Crystal record: Ta2Nb3TiC6 (Pm)

The starting structure is that of TaC (Fm-3m), with 1/2 of the Ta replaced by Nb and 1/6 of the Ta replaced by Ti in one ordered arrangement.

How was it computed?
r2SCAN: meta-GGA DFT (VASP), gave the structure
PBEsol: plane-wave DFT (VASP), relaxed for itself
PET-OMat-S: machine-learned potential, relaxed for itself

Computing times, on virtual CPUs of a shared server
Method | k-points | One run
r2SCAN (VASP) | 6×10×4 | not given
r2SCAN (GPAW) | 6×10×4 | 4.5 min on 8 CPUs
PBEsol (VASP) | 6×10×4 | not given
r2SCAN+rVV10 (VASP) | 6×10×4 | not given
PET-OMat-S | n/a | under 1 s on 1 CPU
One run is the wall time to compute the 12-atom cell from scratch, at fixed geometry with those k-points, plus any analysis of its bands, orbitals and charges, which differs between methods.

The density of states is a broadened average over interpolated bands, and can be 20% or more from the value at the Fermi level itself. The formation energy's elemental references include diamond-cubic C. The k-mesh alone can make changes of about 3% in the density of states, so its trend here is hardly resolved.

Where are the atoms?
The crystal is monoclinic (Pm). Its primitive cell in extended XYZ format, in Å:
12
Lattice="0 -0.0029 5.4523 -3.1516 0 0 0 -7.7155 0.0006" pbc="T T T"
C 0 -1.272 3.653
C 0 -3.847 5.443
C 0 -6.46 1.808
C -1.576 -1.259 0.893
C -1.576 -3.854 2.737
C -1.576 -6.465 4.551
Ti 0 -7.708 0.003
Nb 0 -2.593 1.809
Nb 0 -5.135 3.642
Nb -1.576 -5.166 0.901
Ta -1.576 -7.716 2.724
Ta -1.576 -2.55 4.555

What is known of its stability?
At 0 K, PET-OMat-S finds no imaginary vibration in a supercell of 48 atoms.

What does the calculation predict?
Formation energy (eV/atom): r2SCAN gives −0.793, PBEsol gives −0.722, PET-OMat-S gives −0.646
Volume per atom (Å³): r2SCAN gives 11.05, PBEsol gives 10.82, PET-OMat-S gives 11.17
Bulk modulus (GPa): PET-OMat-S gives 292
Density of states within 0.4 eV of E_F (states/eV per atom): r2SCAN gives 0.33, PBEsol gives 0.34

It has no band gap in r2SCAN, and the states at the Fermi level are mainly Nb d and Ta d.